Computed properties of Au3Sn2Bi (P21/m)

The starting structure is a calculated one from the Alexandria database (agm005702508).

How was it computed?
r2SCAN: meta-GGA DFT (our DFT code), gave the structure
PBEsol: plane-wave DFT (our DFT code), relaxed for itself

Computing times, on virtual CPUs of a shared AMD EPYC server
Method | k-points | One run
r2SCAN (our DFT code) | 5×8×4 | 82 s on 2 CPUs
r2SCAN (VASP) | 5×8×4 | not given
PBEsol (our DFT code) | 5×8×4 | 1.9 min on 1 CPU
r2SCAN+SOC (our DFT code) | 5×8×4 | 82 s on 6 CPUs
TM (VASP) | 5×8×4 | not given
HSE06 (our DFT code) | 5×8×4 | 60 s on 12 CPUs
One run is the wall time to compute the 12-atom cell from scratch, at fixed geometry with those k-points, plus any analysis of its bands, orbitals and charges, which differs between methods.

The density of states is a broadened average over interpolated bands, and can be 20% or more from the value at the Fermi level itself.

Where are the atoms?
The crystal is monoclinic (P21/m). Its primitive cell in fractional coordinates:
a, b, c = 7.374, 4.205, 9.593 Å; α, β, γ = 90°, 105.19°, 90°
Sn 0.506 0.75 0.3315
Sn 0.494 0.25 0.6685
Sn 0.7385 0.75 0.0097
Sn 0.2615 0.25 0.9903
Au 0.1362 0.75 0.1464
Au 0.8638 0.25 0.8536
Au 0.2677 0.75 0.5146
Au 0.7323 0.25 0.4854
Au 0.3706 0.75 0.8273
Au 0.6294 0.25 0.1727
Bi 0.9599 0.75 0.6579
Bi 0.0401 0.25 0.3421

What does the calculation predict?
Formation energy (eV/atom): r2SCAN gives −0.052, PBEsol gives −0.109
Volume per atom (Å³): r2SCAN gives 23.92, PBEsol gives 23.26
Bulk modulus (GPa): PBEsol gives 83
Density of states within 0.4 eV of E_F (states/eV per atom): r2SCAN gives 0.41, PBEsol gives 0.42
Shear modulus (GPa): PBEsol gives 10
Debye temperature from elasticity (K): PBEsol gives 105
Highest phonon at Γ (cm⁻¹): PBEsol gives 142

It has no band gap in r2SCAN. It has none in HSE06 either. The machine-learned potential PET-OMat-S has no result, as it relaxes the parent to another structure.

What is known of its stability?
At 0 K, PBEsol finds no imaginary vibration at the zone centre.